Relaxed structures: Hf2TiSe3Te3

One point defect at a time was put into Hf2TiSe3Te3: Se vacancy (site 3 of 3); Te vacancy (site 1 of 3); Te vacancy (site 3 of 3). The perfect cell has 36 atoms. Its lattice was held, and the atoms relaxed.

Hf2TiSe3Te3 (P3m1), relaxed in r2SCAN+D3(BJ)-ATM:
{"group": "P3m1", "cell": {"a": 3.793, "c": 19.597}, "sites": [["Hf", "1a", 0, 0, 0.3346], ["Hf", "1a", 0, 0, 0.9937], ["Se", "1b", "1/3", "2/3", 0.4132], ["Se", "1c", "2/3", "1/3", 0.2559], ["Se", "1c", "2/3", "1/3", 0.9173], ["Te", "1b", "1/3", "2/3", 0.0886], ["Te", "1b", "1/3", "2/3", 0.7521], ["Te", "1c", "2/3", "1/3", 0.579], ["Ti", "1a", 0, 0, 0.6655]]}

A neutral Se vacancy (site 3 of 3) in Hf2TiSe3Te3 (P3m1), 36-atom cell, relaxed in r2SCAN+D3(BJ):
{"group": "P3m1", "cell": {"a": 7.577, "c": 19.467}, "sites": [["Hf", "1c", "2/3", "1/3", 0.0046], ["Hf", "1c", "2/3", "1/3", 0.6663], ["Hf", "3d", 0.1652, 0.3303, 0.0052], ["Hf", "3d", 0.1666, 0.3333, 0.6661], ["Se", "1a", 0, 0, 0.7455], ["Se", "1b", "1/3", "2/3", 0.587], ["Se", "3d", 0.0001, 0.5, 0.7457], ["Se", "3d", 0.0014, 0.5007, 0.0826], ["Se", "3d", 0.3334, 0.1667, 0.587], ["Te", "1a", 0, 0, 0.4215], ["Te", "1b", "1/3", "2/3", 0.2473], ["Te", "1b", "1/3", "2/3", 0.912], ["Te", "3d", 0.3311, 0.1655, 0.2466], ["Te", "3d", 0.3324, 0.1662, 0.9107], ["Te", "3d", 0.5006, 0.0011, 0.421], ["Ti", "1c", "2/3", "1/3", 0.333], ["Ti", "3d", 0.1667, 0.3335, 0.3345]]}

A neutral Se vacancy (site 3 of 3) in Hf2TiSe3Te3 (P3m1), 36-atom cell, relaxed in rVV10:
{"group": "P3m1", "cell": {"a": 7.658, "c": 19.496}, "sites": [["Hf", "1a", 0, 0, 0.0053], ["Hf", "1a", 0, 0, 0.6667], ["Hf", "3d", 0.0001, 0.5, 0.6665], ["Hf", "3d", 0.0018, 0.5009, 0.0045], ["Se", "1b", "1/3", "2/3", 0.7474], ["Se", "1c", "2/3", "1/3", 0.5857], ["Se", "3d", 0.1665, 0.3331, 0.5859], ["Se", "3d", 0.3335, 0.1667, 0.7478], ["Se", "3d", 0.3351, 0.1675, 0.0839], ["Te", "1b", "1/3", "2/3", 0.4231], ["Te", "1c", "2/3", "1/3", 0.2458], ["Te", "1c", "2/3", "1/3", 0.9103], ["Te", "3d", 0.1672, 0.3343, 0.9088], ["Te", "3d", 0.168, 0.3361, 0.245], ["Te", "3d", 0.332, 0.166, 0.4225], ["Ti", "1a", 0, 0, 0.3327], ["Ti", "3d", 0.5002, 0.0003, 0.3346]]}

A neutral Te vacancy (site 1 of 3) in Hf2TiSe3Te3 (P3m1), 36-atom cell, relaxed in r2SCAN+D3(BJ):
{"group": "P3m1", "cell": {"a": 7.577, "c": 19.467}, "sites": [["Hf", "1b", "1/3", "2/3", 0.0053], ["Hf", "1b", "1/3", "2/3", 0.6667], ["Hf", "3d", 0.3279, 0.1639, 0.0067], ["Hf", "3d", 0.3332, 0.1666, 0.6659], ["Se", "1a", 0, 0, 0.5865], ["Se", "1c", "2/3", "1/3", 0.081], ["Se", "1c", "2/3", "1/3", 0.7451], ["Se", "3d", 0.0007, 0.5004, 0.587], ["Se", "3d", 0.1661, 0.3322, 0.7456], ["Se", "3d", 0.1675, 0.3351, 0.083], ["Te", "1a", 0, 0, 0.2471], ["Te", "1c", "2/3", "1/3", 0.4212], ["Te", "3d", 0, 0.5, 0.247], ["Te", "3d", 0.1667, 0.3334, 0.4213], ["Te", "3d", 0.5011, 0.0022, 0.9105], ["Ti", "1b", "1/3", "2/3", 0.3342], ["Ti", "3d", 0.3332, 0.1666, 0.3343]]}

A neutral Te vacancy (site 1 of 3) in Hf2TiSe3Te3 (P3m1), 36-atom cell, relaxed in rVV10:
{"group": "P3m1", "cell": {"a": 7.658, "c": 19.496}, "sites": [["Hf", "1b", "1/3", "2/3", 0.0043], ["Hf", "1b", "1/3", "2/3", 0.6673], ["Hf", "3d", 0.3317, 0.1659, 0.006], ["Hf", "3d", 0.3332, 0.1666, 0.6663], ["Se", "1a", 0, 0, 0.5853], ["Se", "1c", "2/3", "1/3", 0.0823], ["Se", "1c", "2/3", "1/3", 0.7471], ["Se", "3d", 0.0008, 0.5004, 0.5859], ["Se", "3d", 0.166, 0.332, 0.7477], ["Se", "3d", 0.1665, 0.3329, 0.0835], ["Te", "1a", 0, 0, 0.2457], ["Te", "1c", "2/3", "1/3", 0.4229], ["Te", "3d", 0, 0.5, 0.2456], ["Te", "3d", 0.1667, 0.3335, 0.4229], ["Te", "3d", 0.501, 0.0019, 0.9081], ["Ti", "1b", "1/3", "2/3", 0.3344], ["Ti", "3d", 0.3331, 0.1665, 0.3346]]}

A neutral Te vacancy (site 3 of 3) in Hf2TiSe3Te3 (P3m1), 36-atom cell, relaxed in r2SCAN+D3(BJ):
{"group": "P3m1", "cell": {"a": 7.577, "c": 19.467}, "sites": [["Hf", "1b", "1/3", "2/3", 0.0064], ["Hf", "1b", "1/3", "2/3", 0.6672], ["Hf", "3d", 0.3331, 0.1665, 0.6659], ["Hf", "3d", 0.3332, 0.1666, 0.0061], ["Se", "1a", 0, 0, 0.5863], ["Se", "1c", "2/3", "1/3", 0.083], ["Se", "1c", "2/3", "1/3", 0.745], ["Se", "3d", 0.0018, 0.5009, 0.587], ["Se", "3d", 0.1662, 0.3324, 0.7455], ["Se", "3d", 0.1665, 0.3329, 0.0833], ["Te", "1a", 0, 0, 0.9106], ["Te", "1c", "2/3", "1/3", 0.4404], ["Te", "3d", 0.0002, 0.5001, 0.9108], ["Te", "3d", 0.1617, 0.3234, 0.4123], ["Te", "3d", 0.5021, 0.0041, 0.2445], ["Ti", "1b", "1/3", "2/3", 0.33], ["Ti", "3d", 0.387, 0.1935, 0.3396]]}

A neutral Te vacancy (site 3 of 3) in Hf2TiSe3Te3 (P3m1), 36-atom cell, relaxed in rVV10:
{"group": "P3m1", "cell": {"a": 7.658, "c": 19.496}, "sites": [["Hf", "1b", "1/3", "2/3", 0.0065], ["Hf", "1b", "1/3", "2/3", 0.6663], ["Hf", "3d", 0.3331, 0.1666, 0.6653], ["Hf", "3d", 0.3332, 0.1666, 0.0061], ["Se", "1a", 0, 0, 0.5841], ["Se", "1c", "2/3", "1/3", 0.0846], ["Se", "1c", "2/3", "1/3", 0.7459], ["Se", "3d", 0.0015, 0.5007, 0.5845], ["Se", "3d", 0.1664, 0.3327, 0.7463], ["Se", "3d", 0.1664, 0.3328, 0.0849], ["Te", "1a", 0, 0, 0.909], ["Te", "1c", "2/3", "1/3", 0.4357], ["Te", "3d", 0.0003, 0.5001, 0.9092], ["Te", "3d", 0.1627, 0.3255, 0.4168], ["Te", "3d", 0.5019, 0.0038, 0.2446], ["Ti", "1b", "1/3", "2/3", 0.332], ["Ti", "3d", 0.3726, 0.1863, 0.3389]]}

A neutral Te vacancy (site 3 of 3) in Hf2TiSe3Te3 (P3m1), 36-atom cell, relaxed in r2SCAN+D3(BJ)-ATM:
{"group": "P3m1", "cell": {"a": 7.587, "c": 19.597}, "sites": [["Hf", "1b", "1/3", "2/3", 0.0063], ["Hf", "1b", "1/3", "2/3", 0.6673], ["Hf", "3d", 0.3331, 0.1665, 0.666], ["Hf", "3d", 0.3333, 0.1666, 0.006], ["Se", "1a", 0, 0, 0.587], ["Se", "1c", "2/3", "1/3", 0.0823], ["Se", "1c", "2/3", "1/3", 0.7445], ["Se", "3d", 0.0018, 0.5009, 0.5877], ["Se", "3d", 0.1662, 0.3324, 0.7451], ["Se", "3d", 0.1665, 0.333, 0.0826], ["Te", "1a", 0, 0, 0.9112], ["Te", "1c", "2/3", "1/3", 0.4406], ["Te", "3d", 0.0002, 0.5001, 0.9113], ["Te", "3d", 0.1616, 0.3232, 0.4115], ["Te", "3d", 0.5022, 0.0043, 0.245], ["Ti", "1b", "1/3", "2/3", 0.3299], ["Ti", "3d", 0.3887, 0.1943, 0.3398]]}
